Computed properties of Au3Ag2In2Bi3 (C2/m)

The starting structure is that of Au3In2 (P-3m1), with 1/2 of the In replaced by Ag and 1/2 of the Au replaced by Bi in one ordered arrangement.

How was it computed?
The geometry is from PBEsol (VASP, 450 eV cutoff) under symmetry constraints. Values from the machine-learned potential PET-OMat-S follow a separate relaxation.

Computing times, on virtual CPUs of a shared server
Method | k-points | One run
PBEsol (VASP) | 7×7×7 | 3.8 min on 4 CPUs
PET-OMat-S | n/a | under 1 s on 1 CPU
One run is the wall time to compute the 10-atom cell from scratch, at fixed geometry with those k-points, plus any analysis of its bands, orbitals and charges, which differs between methods.

A machine-learned potential finds that this structure, once disturbed, distorts and gains at least 10 meV per atom. The density of states is a broadened average over interpolated bands, and can be 20% or more from the value at the Fermi level itself. The k-mesh alone can make changes of about 3% in the density of states, so its trend here is hardly resolved. A review of the runs doubts the density of states, as the k-mesh, or the interpolation on it, may be too coarse.

What does the calculation predict?
Formation energy (eV/atom): PBEsol gives 0.018, PET-OMat-S gives 0.012
Volume per atom (Å³): PBEsol gives 23.66, PET-OMat-S gives 25.16
Density of states at E_F (states/eV per atom): PBEsol gives 0.43

It has no band gap in PBEsol.

What is known of its stability?
At 0 K, PET-OMat-S finds it unstable, with imaginary vibration at the zone centre (down to 25i cm⁻¹).

Where are the atoms?
The crystal is monoclinic (C2/m). Its primitive cell in JSON:
{"lattice_angstrom": [[0.0, 4.3892, 0.0], [-0.0816, -2.1946, -7.5184], [-7.1703, -2.1946, -0.0006]], "species": ["Ag", "Ag", "In", "In", "Au", "Au", "Au", "Bi", "Bi", "Bi"], "fractional": [[0.2809, 0.4466, 0.1152], [0.7191, 0.5534, 0.8848], [0.813, 0.2991, 0.327], [0.187, 0.7009, 0.673], [0.0443, 0.3375, 0.7511], [0.9557, 0.6625, 0.2489], [0.5, 0.5, 0.5], [0.6161, 0.8972, 0.335], [0.3839, 0.1028, 0.665], [0.0, 0.0, 0.0]]}